Relaxed structures: HfSn3O8

In HfSn3O8, every Hf atom was replaced by Ti or Ge. Each began in the structure of HfSn3O8, and the atoms and the lattice relaxed within its symmetry.

TiSn3O8 (C2/m), relaxed in PBEsol (VASP):
{"group": "C2/m", "cell": {"a": 9.433, "b": 6.314, "c": 4.737, "beta": 90.06}, "sites": [["O", "4i", 0.1471, 0.5, 0.8132], ["O", "4i", 0.1525, 0, 0.7932], ["O", "8j", 0.0954, 0.2373, 0.3108], ["Sn", "2d", 0, 0.5, 0.5], ["Sn", "4e", 0.25, 0.25, 0], ["Ti", "2c", 0, 0, 0.5]]}

GeSn3O8 (C2/m), held on the lattice of HfSn3O8, relaxed in PBEsol (VASP):
{"group": "C2/m", "cell": {"a": 9.569, "b": 6.431, "c": 4.784, "beta": 90.15}, "sites": [["Ge", "2c", 0, 0, 0.5], ["O", "4i", 0.1475, 0.5, 0.1799], ["O", "4i", 0.1532, 0, 0.2134], ["O", "8j", 0.0928, 0.2331, 0.6859], ["Sn", "2d", 0, 0.5, 0.5], ["Sn", "4e", 0.25, 0.25, 0]]}
